Relaxed structures from a DFT study of Li on C's site in C (Fd-3m)

They can include metastable forms and reference structures, such as a clean host or a free molecule. Learned potentials proposed many of the starting structures, and made any amorphous part.

A periodic cell (C127Li, charge +1, net moment 2 μB), relaxed in HSE06:
128
Lattice="7.1195 -7.1195 0 7.1195 0 7.1195 0 -7.1195 7.1195" pbc="T T T"
C 4.863 -3.983 1.345
C 3.128 -2.245 1.347
C 6.479 -5.655 1.468
C 1.474 -0.638 1.491
C 5.748 -6.67 2.247
C 3.987 -4.89 2.234
C 2.217 -3.12 2.235
C 7.557 -8.478 2.25
C 6.666 -7.561 3.124
C 4.864 -5.778 3.141
C 8.437 -5.793 3.122
C 3.106 -4.002 3.122
C 6.652 -3.989 3.135
C 1.329 -2.244 3.143
C 4.89 -2.219 3.126
C 3.126 -0.453 3.14
C 7.552 -10.232 4.011
C 5.772 -8.453 4.011
C 9.337 -8.455 4.019
C 3.993 -6.674 4.01
C 7.551 -6.675 4.013
C 2.217 -4.889 4.004
C 5.771 -4.891 4.018
C 3.997 -3.11 4.013
C 6.665 -9.341 4.901
C 4.886 -7.562 4.901
C 8.445 -7.563 4.904
C 3.128 -5.776 4.879
C 6.665 -5.782 4.903
C 10.223 -5.783 4.901
C 1.33 -3.98 4.879
C 4.89 -3.996 4.904
C 8.444 -4.004 4.901
C 3.111 -2.219 4.904
C 6.662 -2.222 4.9
C 4.884 -0.44 4.9
C 7.557 -11.993 5.765
C 5.773 -10.232 5.79
C 9.337 -10.223 5.787
C 3.994 -8.453 5.79
C 7.553 -8.452 5.791
C 11.118 -8.447 5.795
C 2.234 -6.668 5.765
C 5.774 -6.673 5.791
C 9.333 -6.672 5.792
C 4.004 -4.888 5.787
C 7.554 -4.893 5.792
C 5.779 -3.107 5.796
C 1.47 -5.635 6.486
C 6.595 -0.502 6.62
C 6.667 -11.119 6.682
C 4.886 -9.341 6.681
C 8.446 -9.339 6.68
C 3.11 -7.559 6.683
C 6.666 -7.562 6.681
C 10.223 -7.561 6.682
C 4.889 -5.781 6.68
C 8.445 -5.782 6.681
C 11.996 -5.779 6.684
C 3.125 -3.983 6.669
C 6.667 -4.003 6.682
C 10.223 -4.003 6.68
C 4.884 -2.223 6.682
C 8.448 -2.227 6.686
C 5.748 -11.995 7.572
C 9.343 -12.002 7.556
C 3.994 -10.233 7.568
C 7.551 -10.229 7.568
C 11.119 -10.226 7.574
C 2.234 -8.478 7.575
C 5.775 -8.452 7.57
C 9.333 -8.451 7.571
C 12.904 -8.439 7.582
C 3.998 -6.674 7.568
C 7.554 -6.672 7.571
C 11.11 -6.671 7.572
C 5.775 -4.893 7.571
C 9.332 -4.893 7.57
C 7.555 -3.114 7.572
Li 7.849 -13.532 7.836
C 8.438 -11.121 8.451
C 6.665 -9.34 8.461
C 10.223 -9.342 8.46
C 4.89 -7.563 8.461
C 8.445 -7.562 8.46
C 11.996 -7.559 8.464
C 3.109 -5.791 8.452
C 6.666 -5.782 8.46
C 10.221 -5.782 8.461
C 4.886 -4.004 8.46
C 8.445 -4.005 8.462
C 6.669 -2.228 8.464
C 11.11 -12.014 9.348
C 9.331 -10.235 9.349
C 9.345 -13.807 9.361
C 7.544 -12.012 9.351
C 5.771 -10.226 9.352
C 12.892 -10.234 9.351
C 4.004 -8.456 9.354
C 7.554 -8.451 9.35
C 11.11 -8.454 9.351
C 5.775 -6.672 9.35
C 9.332 -6.673 9.35
C 7.553 -4.893 9.35
C 10.222 -11.125 10.238
C 8.444 -9.342 10.239
C 12.003 -9.343 10.24
C 6.668 -7.56 10.24
C 10.223 -7.563 10.24
C 4.886 -5.783 10.239
C 8.446 -5.781 10.237
C 6.665 -4.003 10.24
C 11.119 -13.789 11.136
C 9.331 -12.015 11.127
C 12.892 -12.011 11.129
C 7.559 -10.227 11.135
C 11.112 -10.233 11.13
C 9.333 -8.453 11.13
C 5.778 -8.446 11.135
C 7.555 -6.67 11.129
C 12.004 -11.122 12.02
C 10.224 -9.343 12.02
C 8.448 -7.557 12.016
C 6.669 -5.779 12.015
C 12.903 -13.781 12.922
C 11.11 -12.011 12.908
C 9.332 -10.233 12.909
C 7.568 -8.435 12.927

A periodic cell (C127Li, net moment 3 μB), relaxed in HSE06:
128
Lattice="7.1195 -7.1195 0 7.1195 0 7.1195 0 -7.1195 7.1195" pbc="T T T"
C 4.886 -3.986 1.338
C 3.136 -2.236 1.344
C 6.561 -5.67 1.448
C 1.488 -0.595 1.495
C 7.574 -8.465 2.246
C 5.778 -6.661 2.237
C 4.006 -4.889 2.23
C 2.229 -3.115 2.233
C 6.681 -7.556 3.121
C 4.886 -5.781 3.133
C 8.455 -5.782 3.121
C 3.12 -4.001 3.119
C 6.678 -3.987 3.132
C 1.339 -2.237 3.138
C 4.902 -2.219 3.12
C 3.137 -0.442 3.138
C 7.568 -10.229 4.01
C 9.349 -8.451 4.016
C 5.788 -8.448 4.009
C 4.008 -6.669 4.01
C 7.567 -6.67 4.01
C 2.229 -4.887 4.004
C 5.787 -4.889 4.013
C 4.009 -3.109 4.01
C 6.679 -9.338 4.9
C 4.9 -7.559 4.9
C 8.459 -7.558 4.902
C 3.136 -5.776 4.883
C 6.679 -5.779 4.901
C 10.238 -5.779 4.901
C 1.339 -3.982 4.883
C 4.902 -3.999 4.9
C 8.459 -4 4.901
C 3.121 -2.218 4.902
C 6.678 -2.23 4.888
C 4.887 -0.437 4.887
C 7.574 -11.993 5.774
C 5.788 -10.229 5.79
C 9.348 -10.223 5.787
C 4.006 -8.448 5.79
C 7.567 -8.449 5.79
C 11.126 -8.448 5.79
C 2.239 -6.662 5.776
C 5.788 -6.669 5.79
C 9.347 -6.669 5.791
C 4.014 -4.887 5.787
C 7.567 -4.89 5.79
C 5.787 -3.111 5.79
C 1.482 -5.629 6.529
C 6.565 -0.544 6.574
C 6.681 -11.117 6.682
C 4.9 -9.338 6.679
C 8.459 -9.337 6.68
C 3.121 -7.555 6.683
C 6.679 -7.559 6.679
C 10.238 -7.558 6.68
C 4.902 -5.779 6.68
C 8.459 -5.779 6.68
C 12.017 -5.781 6.682
C 3.136 -3.982 6.676
C 6.679 -4 6.68
C 10.238 -3.999 6.68
C 4.887 -2.231 6.682
C 8.455 -2.22 6.683
Li 7.662 -13.79 7.581
C 5.778 -12.001 7.577
C 9.359 -11.996 7.563
C 4.008 -10.229 7.569
C 7.567 -10.228 7.569
C 11.128 -10.228 7.57
C 2.24 -8.462 7.576
C 12.898 -8.455 7.562
C 5.788 -8.449 7.569
C 9.347 -8.448 7.57
C 4.01 -6.669 7.57
C 7.567 -6.669 7.569
C 11.127 -6.669 7.57
C 5.789 -4.889 7.57
C 9.347 -4.89 7.57
C 7.567 -3.109 7.571
C 8.456 -11.117 8.457
C 6.679 -9.338 8.459
C 10.238 -9.338 8.459
C 4.902 -7.559 8.46
C 8.459 -7.558 8.459
C 12.017 -7.557 8.458
C 3.121 -5.783 8.456
C 6.68 -5.779 8.46
C 10.238 -5.779 8.459
C 4.9 -4 8.459
C 8.459 -4.001 8.459
C 6.681 -2.22 8.457
C 11.126 -12.009 9.349
C 5.787 -10.226 9.35
C 9.346 -10.229 9.348
C 12.907 -10.228 9.349
C 7.568 -8.448 9.349
C 11.126 -8.448 9.348
C 5.788 -6.668 9.349
C 9.347 -6.669 9.348
C 7.567 -4.889 9.35
C 9.36 -13.795 9.363
C 7.56 -12.004 9.354
C 4.014 -8.451 9.352
C 10.237 -11.119 10.239
C 8.459 -9.338 10.239
C 12.018 -9.338 10.238
C 6.68 -7.559 10.238
C 10.239 -7.558 10.239
C 4.9 -5.779 10.239
C 8.459 -5.779 10.237
C 6.679 -3.999 10.239
C 11.128 -13.788 11.13
C 9.346 -12.01 11.129
C 12.907 -12.009 11.13
C 7.569 -10.229 11.13
C 11.127 -10.228 11.129
C 5.787 -8.448 11.127
C 9.346 -8.447 11.13
C 7.567 -6.668 11.129
C 12.018 -11.119 12.02
C 10.237 -9.338 12.02
C 8.456 -7.556 12.018
C 6.681 -5.781 12.018
C 12.897 -13.796 12.902
C 11.127 -12.009 12.91
C 9.346 -10.228 12.911
C 7.56 -8.453 12.905

A periodic cell (C127Li, charge -1, net moment 2 μB), relaxed in HSE06:
128
Lattice="7.1195 -7.1195 0 7.1195 0 7.1195 0 -7.1195 7.1195" pbc="T T T"
C 4.885 -3.996 1.331
C 3.129 -2.241 1.332
C 6.562 -5.684 1.437
C 1.432 -0.582 1.474
C 7.581 -8.477 2.248
C 5.778 -6.668 2.231
C 4.002 -4.895 2.224
C 2.224 -3.119 2.227
C 6.678 -7.567 3.115
C 4.886 -5.789 3.124
C 8.453 -5.792 3.111
C 3.115 -4.006 3.112
C 6.675 -3.995 3.124
C 1.328 -2.245 3.135
C 4.895 -2.224 3.113
C 3.129 -0.442 3.132
C 7.566 -10.234 4.004
C 5.782 -8.453 4.005
C 9.344 -8.456 4.009
C 4.005 -6.671 4
C 7.562 -6.676 4.004
C 2.225 -4.891 3.998
C 5.782 -4.894 4.007
C 4.003 -3.114 4.004
C 6.674 -9.345 4.893
C 4.891 -7.564 4.895
C 8.454 -7.565 4.896
C 3.129 -5.787 4.876
C 6.674 -5.785 4.895
C 10.235 -5.784 4.894
C 1.328 -3.984 4.872
C 4.895 -4.005 4.895
C 8.454 -4.005 4.894
C 3.115 -2.222 4.896
C 6.675 -2.233 4.884
C 4.886 -0.439 4.885
C 7.581 -11.991 5.759
C 5.782 -10.233 5.786
C 9.344 -10.229 5.78
C 7.561 -8.454 5.785
C 11.122 -8.453 5.783
C 3.995 -8.45 5.788
C 5.779 -6.673 5.784
C 9.343 -6.674 5.784
C 2.227 -6.648 5.77
C 4.005 -4.892 5.781
C 7.562 -4.894 5.785
C 5.782 -3.116 5.784
C 1.433 -5.648 6.533
C 6.565 -0.542 6.573
C 6.679 -11.125 6.67
C 4.891 -9.343 6.674
C 8.454 -9.343 6.672
C 3.101 -7.557 6.68
C 6.672 -7.563 6.673
C 10.234 -7.564 6.675
C 4.892 -5.784 6.674
C 8.454 -5.785 6.673
C 12.017 -5.786 6.675
C 3.129 -3.987 6.675
C 6.674 -4.004 6.675
C 10.234 -4.004 6.675
C 4.885 -2.233 6.677
C 8.452 -2.22 6.682
C 9.346 -12.002 7.538
Li 7.703 -13.789 7.567
C 5.78 -12.009 7.57
C 4.005 -10.238 7.566
C 7.561 -10.235 7.561
C 11.125 -10.23 7.561
C 2.226 -8.466 7.589
C 5.781 -8.454 7.563
C 9.341 -8.454 7.563
C 12.899 -8.458 7.557
C 3.995 -6.674 7.564
C 7.561 -6.674 7.563
C 11.124 -6.674 7.564
C 5.781 -4.895 7.564
C 9.342 -4.895 7.564
C 7.561 -3.114 7.565
C 8.452 -11.128 8.445
C 3.101 -5.791 8.447
C 6.674 -9.343 8.453
C 10.234 -9.344 8.452
C 4.892 -7.564 8.453
C 8.454 -7.563 8.453
C 12.017 -7.562 8.452
C 6.672 -5.785 8.454
C 10.234 -5.785 8.453
C 4.891 -4.005 8.454
C 8.454 -4.005 8.454
C 6.679 -2.223 8.457
C 7.557 -12.014 9.344
C 11.114 -12.018 9.339
C 5.782 -10.232 9.343
C 9.339 -10.236 9.339
C 12.903 -10.234 9.341
C 4.005 -8.456 9.346
C 7.562 -8.453 9.342
C 11.123 -8.453 9.342
C 5.78 -6.675 9.343
C 9.342 -6.674 9.344
C 7.561 -4.894 9.342
C 9.346 -13.82 9.357
C 10.231 -11.125 10.232
C 8.454 -9.344 10.232
C 12.014 -9.344 10.233
C 6.674 -7.563 10.232
C 10.235 -7.564 10.233
C 4.891 -5.784 10.233
C 8.454 -5.783 10.231
C 6.674 -4.003 10.233
C 11.125 -13.797 11.127
C 9.339 -12.017 11.121
C 12.902 -12.015 11.122
C 7.563 -10.234 11.123
C 11.12 -10.234 11.124
C 5.782 -8.453 11.121
C 9.339 -8.451 11.124
C 7.562 -6.672 11.123
C 12.014 -11.124 12.014
C 10.23 -9.342 12.015
C 8.453 -7.556 12.015
C 6.678 -5.781 12.012
C 12.899 -13.8 12.897
C 11.123 -12.015 12.905
C 9.338 -10.231 12.907
C 7.557 -8.453 12.902

A periodic cell (C127Li, charge -2, net moment 1 μB), relaxed in HSE06:
128
Lattice="7.1195 -7.1195 0 7.1195 0 7.1195 0 -7.1195 7.1195" pbc="T T T"
C 4.881 -3.986 1.33
C 3.135 -2.237 1.33
C 6.537 -5.683 1.437
C 1.443 -0.566 1.437
C 7.594 -8.462 2.237
C 5.768 -6.65 2.24
C 4.002 -4.889 2.23
C 2.229 -3.113 2.23
C 6.682 -7.558 3.11
C 4.881 -5.79 3.134
C 8.453 -5.791 3.105
C 3.116 -4.002 3.117
C 6.681 -3.992 3.127
C 1.33 -2.236 3.133
C 4.901 -2.219 3.118
C 3.133 -0.435 3.131
C 7.574 -10.231 4.008
C 9.348 -8.452 4.01
C 5.791 -8.448 4.004
C 4.007 -6.667 4.007
C 7.566 -6.672 4.002
C 2.229 -4.89 4.006
C 5.784 -4.891 4.011
C 4.007 -3.11 4.009
C 6.679 -9.343 4.896
C 4.899 -7.562 4.896
C 8.458 -7.561 4.896
C 3.135 -5.79 4.882
C 6.679 -5.782 4.896
C 10.237 -5.781 4.896
C 1.33 -3.987 4.883
C 4.901 -4.001 4.9
C 8.458 -4.002 4.896
C 3.118 -2.219 4.9
C 6.684 -2.225 4.894
C 4.891 -0.433 4.892
C 7.594 -12.003 5.776
C 5.791 -10.235 5.79
C 9.348 -10.229 5.786
C 7.567 -8.452 5.787
C 4.006 -8.448 5.79
C 11.127 -8.45 5.789
C 5.787 -6.671 5.787
C 9.345 -6.672 5.787
C 2.241 -6.645 5.773
C 4.011 -4.89 5.786
C 7.566 -4.891 5.787
C 5.788 -3.11 5.79
C 1.442 -5.684 6.551
C 6.579 -0.529 6.588
C 6.682 -11.129 6.681
C 4.899 -9.343 6.677
C 8.458 -9.343 6.677
C 3.114 -7.559 6.68
C 6.678 -7.562 6.677
C 10.237 -7.56 6.678
C 4.899 -5.782 6.678
C 8.458 -5.781 6.677
C 12.018 -5.779 6.683
C 3.132 -3.989 6.683
C 6.68 -4 6.679
C 10.238 -4 6.677
C 4.891 -2.227 6.686
C 8.461 -2.216 6.685
C 9.351 -12.011 7.538
Li 7.643 -13.713 7.646
C 5.768 -11.999 7.589
C 4.007 -10.232 7.572
C 7.566 -10.237 7.567
C 11.129 -10.228 7.565
C 2.242 -8.465 7.594
C 5.787 -8.452 7.567
C 9.345 -8.452 7.567
C 12.906 -8.449 7.563
C 4.003 -6.673 7.566
C 7.566 -6.671 7.567
C 11.127 -6.671 7.568
C 5.787 -4.891 7.567
C 9.346 -4.891 7.567
C 7.568 -3.107 7.568
C 8.453 -11.134 8.448
C 6.678 -9.343 8.457
C 10.237 -9.343 8.457
C 4.899 -7.561 8.457
C 8.458 -7.562 8.458
C 12.018 -7.556 8.46
C 3.111 -5.788 8.451
C 6.678 -5.781 8.458
C 10.236 -5.781 8.458
C 4.898 -4.001 8.458
C 8.459 -4.001 8.458
C 6.686 -2.216 8.459
C 9.352 -13.821 9.349
C 7.542 -12.016 9.343
C 11.122 -12.016 9.342
C 5.784 -10.228 9.348
C 9.341 -10.238 9.342
C 12.91 -10.229 9.345
C 4.011 -8.452 9.349
C 7.566 -8.452 9.348
C 11.126 -8.45 9.345
C 5.787 -6.672 9.348
C 9.346 -6.671 9.348
C 7.567 -4.891 9.348
C 10.235 -11.125 10.234
C 8.458 -9.343 10.237
C 12.019 -9.34 10.236
C 6.68 -7.56 10.239
C 10.238 -7.561 10.239
C 4.898 -5.781 10.238
C 8.459 -5.781 10.238
C 6.679 -4 10.238
C 11.129 -13.794 11.131
C 9.341 -12.016 11.12
C 12.909 -12.013 11.129
C 7.564 -10.229 11.13
C 11.125 -10.232 11.126
C 5.787 -8.449 11.129
C 9.344 -8.449 11.129
C 7.568 -6.671 11.131
C 12.019 -11.122 12.018
C 10.238 -9.34 12.018
C 8.461 -7.554 12.022
C 6.685 -5.78 12.022
C 12.905 -13.795 12.908
C 11.126 -12.013 12.908
C 9.344 -10.229 12.909
C 7.564 -8.443 12.915

A periodic cell (C127Li, charge -3), relaxed in HSE06:
128
Lattice="7.1195 -7.1195 0 7.1195 0 7.1195 0 -7.1195 7.1195" pbc="T T T"
C 4.882 -3.991 1.323
C 3.126 -2.235 1.324
C 6.574 -5.679 1.439
C 1.437 -0.543 1.432
C 7.59 -8.454 2.224
C 5.781 -6.647 2.228
C 4.001 -4.893 2.225
C 2.223 -3.115 2.224
C 6.681 -7.558 3.104
C 4.882 -5.794 3.126
C 8.451 -5.787 3.104
C 3.112 -4.006 3.112
C 6.685 -3.991 3.126
C 1.324 -2.235 3.125
C 4.896 -2.222 3.112
C 3.126 -0.434 3.125
C 7.571 -10.234 4.004
C 9.343 -8.455 4.005
C 5.788 -8.449 4
C 4.003 -6.668 4.004
C 7.563 -6.672 3.998
C 2.224 -4.894 4.003
C 5.782 -4.893 4.005
C 4.002 -3.114 4.004
C 6.676 -9.345 4.892
C 4.894 -7.564 4.893
C 8.454 -7.563 4.892
C 3.126 -5.795 4.883
C 6.675 -5.784 4.893
C 10.236 -5.785 4.893
C 1.325 -3.993 4.883
C 4.896 -4.006 4.896
C 8.456 -4.004 4.893
C 3.112 -2.223 4.896
C 6.685 -2.237 4.88
C 4.882 -0.434 4.882
C 7.59 -12.013 5.784
C 5.789 -10.238 5.788
C 9.343 -10.233 5.784
C 7.564 -8.454 5.783
C 11.121 -8.455 5.783
C 4.001 -8.45 5.788
C 5.782 -6.673 5.784
C 9.343 -6.674 5.783
C 2.226 -6.648 5.782
C 4.003 -4.894 5.783
C 7.562 -4.893 5.783
C 5.782 -3.116 5.782
C 1.437 -5.685 6.576
C 6.573 -0.549 6.569
C 6.679 -11.133 6.68
C 4.895 -9.345 6.674
C 8.454 -9.345 6.674
C 3.107 -7.56 6.677
C 6.674 -7.565 6.673
C 10.236 -7.563 6.674
C 4.893 -5.784 6.674
C 8.456 -5.783 6.673
C 12.025 -5.789 6.679
C 3.126 -3.993 6.684
C 6.675 -4.003 6.674
C 10.237 -4.004 6.674
C 4.882 -2.238 6.684
C 8.451 -2.215 6.676
C 9.346 -12.011 7.537
C 12.899 -8.458 7.535
Li 7.551 -13.794 7.563
C 5.78 -12.009 7.592
C 4.002 -10.233 7.57
C 7.564 -10.24 7.564
C 11.122 -10.234 7.558
C 2.227 -8.457 7.589
C 5.783 -8.454 7.564
C 9.344 -8.454 7.563
C 3.998 -6.674 7.564
C 7.563 -6.674 7.564
C 11.13 -6.674 7.564
C 5.783 -4.894 7.563
C 9.343 -4.894 7.564
C 7.564 -3.109 7.562
C 12.026 -7.559 8.448
C 3.107 -5.788 8.45
C 6.68 -2.215 8.447
C 8.451 -11.133 8.451
C 6.675 -9.346 8.453
C 10.236 -9.344 8.454
C 4.894 -7.564 8.453
C 8.456 -7.565 8.454
C 6.674 -5.784 8.455
C 10.236 -5.784 8.453
C 4.895 -4.003 8.453
C 8.454 -4.003 8.453
C 9.346 -13.82 9.345
C 7.536 -12.008 9.35
C 11.12 -12.018 9.339
C 5.781 -10.232 9.345
C 9.34 -10.237 9.34
C 12.908 -10.23 9.338
C 4.003 -8.454 9.344
C 7.563 -8.455 9.343
C 11.128 -8.449 9.339
C 5.783 -6.675 9.344
C 9.344 -6.674 9.343
C 7.564 -4.894 9.344
C 10.234 -11.125 10.232
C 8.455 -9.345 10.234
C 12.018 -9.342 10.231
C 6.676 -7.564 10.235
C 10.236 -7.564 10.235
C 4.895 -5.784 10.235
C 8.455 -5.785 10.235
C 6.676 -4.003 10.235
C 11.123 -13.8 11.123
C 9.34 -12.018 11.12
C 12.908 -12.018 11.128
C 7.558 -10.234 11.123
C 11.124 -10.234 11.123
C 5.781 -8.455 11.121
C 9.34 -8.45 11.127
C 7.563 -6.675 11.129
C 12.018 -11.126 12.016
C 10.234 -9.343 12.015
C 8.451 -7.561 12.022
C 6.68 -5.79 12.023
C 12.9 -13.821 12.9
C 11.128 -12.018 12.907
C 9.34 -10.231 12.907
C 7.536 -8.46 12.897

A periodic cell (C127Li, charge +3), relaxed in HSE06:
128
Lattice="7.1195 -7.1195 0 7.1195 0 7.1195 0 -7.1195 7.1195" pbc="T T T"
C 3.12 -2.231 1.349
C 4.873 -3.983 1.366
C 1.412 -0.53 1.42
C 6.542 -5.653 1.548
C 7.552 -8.445 2.215
C 5.787 -6.686 2.249
C 4 -4.896 2.235
C 2.222 -3.114 2.225
C 6.679 -7.567 3.133
C 4.875 -5.772 3.146
C 8.457 -5.791 3.132
C 3.116 -3.999 3.113
C 6.656 -3.986 3.145
C 1.342 -2.231 3.121
C 4.891 -2.225 3.115
C 3.12 -0.458 3.122
C 7.561 -10.23 4.001
C 5.787 -8.462 4.013
C 9.342 -8.454 4.004
C 4.007 -6.69 4.011
C 7.567 -6.679 4.016
C 2.234 -4.892 3.998
C 5.786 -4.898 4.018
C 4.007 -3.116 4.007
C 6.682 -9.347 4.903
C 4.902 -7.57 4.904
C 8.458 -7.567 4.902
C 3.147 -5.762 4.872
C 6.68 -5.79 4.906
C 10.238 -5.792 4.902
C 1.366 -3.976 4.866
C 4.899 -4.006 4.896
C 8.461 -4.013 4.904
C 6.656 -2.253 4.877
C 3.116 -2.223 4.89
C 4.874 -0.474 4.873
C 7.599 -12 5.77
C 5.79 -10.241 5.79
C 9.353 -10.227 5.782
C 4.011 -8.462 5.79
C 7.569 -8.457 5.791
C 11.12 -8.464 5.786
C 2.242 -6.691 5.793
C 5.79 -6.68 5.791
C 9.347 -6.68 5.792
C 4.018 -4.896 5.786
C 7.569 -4.901 5.792
C 5.786 -3.128 5.788
C 1.571 -5.623 6.513
C 6.542 -0.657 6.543
C 6.693 -11.114 6.69
C 4.903 -9.348 6.682
C 8.462 -9.343 6.679
C 3.131 -7.565 6.683
C 6.681 -7.568 6.681
C 10.235 -7.571 6.679
C 4.905 -5.789 6.68
C 8.459 -5.791 6.681
C 12.007 -5.801 6.692
C 3.147 -3.982 6.651
C 6.68 -4.015 6.68
C 10.239 -4.013 6.682
C 4.875 -2.255 6.661
C 8.457 -2.242 6.681
Li 7.016 -13.224 6.996
C 5.778 -12.007 7.598
C 9.36 -12.023 7.582
C 4.002 -10.232 7.562
C 7.573 -10.232 7.573
C 11.126 -10.241 7.581
C 5.79 -8.458 7.57
C 9.348 -8.458 7.57
C 12.907 -8.477 7.578
C 2.211 -8.443 7.554
C 4.015 -6.679 7.569
C 7.569 -6.68 7.57
C 11.123 -6.684 7.574
C 5.79 -4.901 7.57
C 9.347 -4.901 7.57
C 7.567 -3.125 7.569
C 8.456 -11.122 8.457
C 6.68 -9.344 8.46
C 10.237 -9.348 8.461
C 4.903 -7.568 8.458
C 8.46 -7.569 8.459
C 12.013 -7.567 8.458
C 3.131 -5.793 8.456
C 6.681 -5.791 8.458
C 10.235 -5.789 8.46
C 4.902 -4.014 8.46
C 8.458 -4.012 8.458
C 6.679 -2.243 8.457
C 9.33 -13.784 9.333
C 4.004 -8.454 9.344
C 7.569 -8.459 9.348
C 5.79 -6.68 9.348
C 9.348 -6.68 9.348
C 7.569 -4.901 9.348
C 7.58 -12.021 9.364
C 11.13 -12.019 9.352
C 5.786 -10.229 9.353
C 9.35 -10.241 9.352
C 12.906 -10.242 9.353
C 11.129 -8.461 9.352
C 10.241 -11.132 10.241
C 12.02 -9.351 10.242
C 8.46 -9.347 10.238
C 6.681 -7.571 10.234
C 10.237 -7.57 10.238
C 4.903 -5.792 10.238
C 8.462 -5.789 10.233
C 6.681 -4.013 10.237
C 11.121 -13.792 11.122
C 9.351 -12.019 11.133
C 12.909 -12.019 11.131
C 7.582 -10.24 11.13
C 11.13 -10.242 11.132
C 5.785 -8.463 11.119
C 9.351 -8.462 11.131
C 7.572 -6.683 11.122
C 12.023 -11.134 12.024
C 10.241 -9.351 12.022
C 8.456 -7.566 12.012
C 6.693 -5.8 12.004
C 12.897 -13.828 12.897
C 11.13 -12.021 12.911
C 9.352 -10.243 12.91
C 7.58 -8.474 12.912

A periodic cell (C127Li, charge -1), relaxed in HSE06:
128
Lattice="7.1195 -7.1195 0 7.1195 0 7.1195 0 -7.1195 7.1195" pbc="T T T"
C 4.875 -3.984 1.332
C 3.135 -2.243 1.332
C 6.509 -5.689 1.431
C 1.429 -0.603 1.429
C 7.584 -8.477 2.241
C 5.757 -6.655 2.244
C 3.999 -4.89 2.229
C 2.228 -3.118 2.229
C 6.678 -7.561 3.109
C 4.875 -5.787 3.135
C 8.445 -5.796 3.105
C 3.116 -4.004 3.115
C 6.672 -3.991 3.128
C 1.333 -2.243 3.134
C 4.9 -2.219 3.121
C 3.132 -0.445 3.131
C 7.57 -10.233 4.006
C 5.787 -8.451 4.004
C 9.348 -8.456 4.011
C 4.004 -6.669 4.005
C 7.561 -6.677 4.002
C 2.228 -4.891 4.001
C 5.781 -4.891 4.012
C 4.007 -3.111 4.008
C 6.677 -9.344 4.895
C 4.896 -7.563 4.895
C 8.457 -7.564 4.896
C 3.135 -5.787 4.876
C 6.676 -5.783 4.895
C 10.235 -5.783 4.894
C 1.333 -3.985 4.876
C 4.9 -3.998 4.9
C 8.457 -4.005 4.894
C 3.122 -2.219 4.9
C 6.682 -2.217 4.902
C 4.904 -0.436 4.903
C 7.584 -11.998 5.761
C 5.787 -10.235 5.787
C 9.348 -10.228 5.783
C 4.003 -8.451 5.787
C 7.565 -8.453 5.786
C 11.132 -8.448 5.791
C 2.242 -6.652 5.758
C 5.785 -6.673 5.786
C 9.345 -6.674 5.785
C 4.01 -4.89 5.782
C 7.564 -4.893 5.785
C 5.79 -3.106 5.791
C 1.43 -5.69 6.513
C 6.647 -0.475 6.644
C 6.678 -11.13 6.678
C 4.896 -9.344 6.676
C 8.457 -9.343 6.675
C 3.11 -7.561 6.678
C 6.676 -7.564 6.675
C 10.237 -7.561 6.678
C 4.896 -5.783 6.675
C 8.455 -5.784 6.674
C 12.014 -5.776 6.682
C 3.131 -3.989 6.674
C 6.678 -4.002 6.678
C 10.236 -4.003 6.676
C 4.904 -2.216 6.683
C 8.464 -2.224 6.683
C 9.346 -12.013 7.534
C 5.756 -11.995 7.584
C 4.004 -10.234 7.57
C 7.561 -10.236 7.562
C 11.133 -10.225 7.565
C 2.242 -8.48 7.588
C 5.785 -8.453 7.566
C 9.345 -8.454 7.565
C 12.925 -8.433 7.577
C 4.002 -6.677 7.562
C 7.564 -6.674 7.565
C 11.124 -6.672 7.567
C 5.784 -4.893 7.565
C 9.343 -4.894 7.564
C 7.567 -3.113 7.567
Li 7.82 -13.528 7.829
C 8.445 -11.133 8.443
C 3.107 -5.795 8.444
C 6.676 -9.344 8.456
C 10.235 -9.345 8.455
C 4.896 -7.564 8.456
C 8.455 -7.565 8.454
C 12.014 -7.557 8.462
C 6.675 -5.784 8.455
C 10.233 -5.782 8.456
C 4.895 -4.004 8.456
C 8.457 -4.006 8.456
C 6.684 -2.224 8.463
C 9.347 -13.825 9.347
C 7.537 -12.015 9.343
C 11.116 -12.02 9.338
C 5.781 -10.227 9.348
C 9.338 -10.241 9.339
C 12.905 -10.234 9.344
C 4.01 -8.456 9.349
C 7.564 -8.454 9.345
C 11.123 -8.453 9.344
C 5.784 -6.674 9.346
C 9.343 -6.675 9.344
C 7.563 -4.894 9.344
C 10.232 -11.128 10.23
C 8.456 -9.345 10.234
C 12.016 -9.343 10.234
C 6.679 -7.561 10.236
C 10.236 -7.563 10.236
C 4.895 -5.783 10.234
C 8.457 -5.782 10.233
C 6.678 -4.003 10.236
C 11.133 -13.793 11.133
C 9.338 -12.02 11.117
C 12.905 -12.014 11.124
C 7.565 -10.226 11.133
C 11.123 -10.235 11.123
C 9.343 -8.453 11.124
C 5.79 -8.447 11.132
C 7.567 -6.671 11.125
C 12.016 -11.124 12.015
C 10.235 -9.344 12.015
C 8.464 -7.556 12.014
C 6.684 -5.776 12.014
C 12.924 -13.782 12.924
C 11.123 -12.014 12.905
C 9.343 -10.234 12.905
C 7.58 -8.431 12.927
